Crystal record: Lu2SnTe (I-42d)

Lu2SnTe was derived from In2SnTe (I-42d) by replacing In by Lu.

r2SCAN: meta-GGA DFT (our DFT code), gave the structure
HSE06: hybrid DFT (our DFT code), at the r2SCAN geometry
PBEsol: plane-wave DFT (our DFT code), relaxed for itself

Computing times, on virtual CPUs of a shared AMD EPYC server
Method | k-points | One run
r2SCAN (our DFT code) | 5×5×5 | 1.8 min on 1 CPU
r2SCAN (VASP) | 5×5×5 | not given
PBEsol (our DFT code) | 5×5×5 | 70 s on 1 CPU
MS2 (VASP) | 5×5×5 | not given
OFR2 (VASP) | 5×5×5 | not given
HSE06 (our DFT code) | 3×3×3 | 2.5 min on 2 CPUs
One run is the wall time to compute the 8-atom cell from scratch, at fixed geometry with those k-points, plus any analysis of its bands, orbitals and charges, which differs between methods. Semilocal runs correct the energies, forces and stresses of HSE06 (our DFT code) for a coarse k-mesh, and a single run's time leaves them out.

A machine-learned potential finds that this structure, once disturbed, distorts and gains at least 165 meV per atom. Spin-orbit coupling is left out of the properties listed below, though the crystal holds Te. The HSE06 k-mesh is coarse, which can put its gap about 0.1 eV off.

The crystal is tetragonal (I-42d). Its primitive cell in fractional coordinates:
a, b, c = 8.496, 8.496, 8.496 Å; α, β, γ = 133.63°, 133.63°, 67.66°
Lu 0.6406 0.625 0.5156
Lu 0.375 0.8906 0.0156
Lu 0.1094 0.125 0.4844
Lu 0.875 0.3594 0.9844
Sn 0.75 0.25 0.5
Sn 0 0 0
Te 0.25 0.75 0.5
Te 0.5 0.5 0

Property | Method and value
Band gap (eV) | r2SCAN gives 0.55, HSE06 gives 0.76, PBEsol gives 0.19
Formation energy (eV/atom) | r2SCAN gives −0.564, PBEsol gives −0.328
Volume per atom (Å³) | r2SCAN gives 39.48, PBEsol gives 38.21
Harmonic-mean electron mass (m_e) | r2SCAN gives 1.005, HSE06 gives 0.800
Harmonic-mean hole mass (m_e) | r2SCAN gives 0.54, HSE06 gives 0.51
Highest TO phonon at Γ (cm⁻¹) | PBEsol gives 166

In r2SCAN the gap is indirect; the valence edge is mainly Sn p and Lu d; the conduction edge is mainly Lu d. The machine-learned potential SevenNet-l3i5 has no result, as it relaxes the crystal to another structure.

At 0 K, PBEsol finds a vibration that is very soft or unstable, though local-orbital PBEsol in the program CP2K finds no imaginary vibration at the zone centre.